Relaxed structures: YLuO3

In YLuO3, a fraction x of the Lu atoms was replaced by Al. Every composition used one cell of 15 atoms with 3 of these sites, and the atoms and the lattice relaxed.

Y3Lu2AlO9 (P31m), relaxed in PBE (GPAW):
{"group": "P31m", "cell": {"a": 6.155, "c": 6.04}, "sites": [["Al", "1a", 0, 0, 0.6401], ["Lu", "2b", "1/3", "2/3", 0.7573], ["O", "1a", 0, 0, 0.3352], ["O", "2b", "1/3", "2/3", 0.383], ["O", "3c", 0, 0.3784, 0.0108], ["O", "3c", 0, 0.711, 0.6702], ["Y", "3c", 0, 0.6599, 0.2337]]}

Y3Lu2AlO9 (P31m), relaxed in PBEsol (VASP):
{"group": "P31m", "cell": {"a": 6.101, "c": 5.925}, "sites": [["Al", "1a", 0, 0, 0.3548], ["Lu", "2b", "1/3", "2/3", 0.2436], ["O", "1a", 0, 0, 0.6622], ["O", "2b", "1/3", "2/3", 0.6173], ["O", "3c", 0, 0.3738, 0.9901], ["O", "3c", 0, 0.7101, 0.3289], ["Y", "3c", 0, 0.6615, 0.768]]}

Y3LuAl2O9 (P31m), unstable to distortion according to a learned potential, relaxed in PBE (GPAW):
{"group": "P31m", "cell": {"a": 5.902, "c": 6.413}, "sites": [["Al", "2b", "1/3", "2/3", 0.6518], ["Lu", "1a", 0, 0, 0.7585], ["O", "1a", 0, 0, 0.4008], ["O", "2b", "1/3", "2/3", 0.372], ["O", "3c", 0, 0.3023, 0.0293], ["O", "3c", 0, 0.6098, 0.6995], ["Y", "3c", 0, 0.6678, 0.2022]]}

Y3LuAl2O9 (P31m), unstable to distortion according to a learned potential, relaxed in PBEsol (VASP):
{"group": "P31m", "cell": {"a": 5.862, "c": 6.258}, "sites": [["Al", "2b", "1/3", "2/3", 0.6581], ["Lu", "1a", 0, 0, 0.7572], ["O", "1a", 0, 0, 0.3992], ["O", "2b", "1/3", "2/3", 0.3729], ["O", "3c", 0, 0.3035, 0.025], ["O", "3c", 0, 0.6112, 0.7005], ["Y", "3c", 0, 0.6665, 0.2017]]}
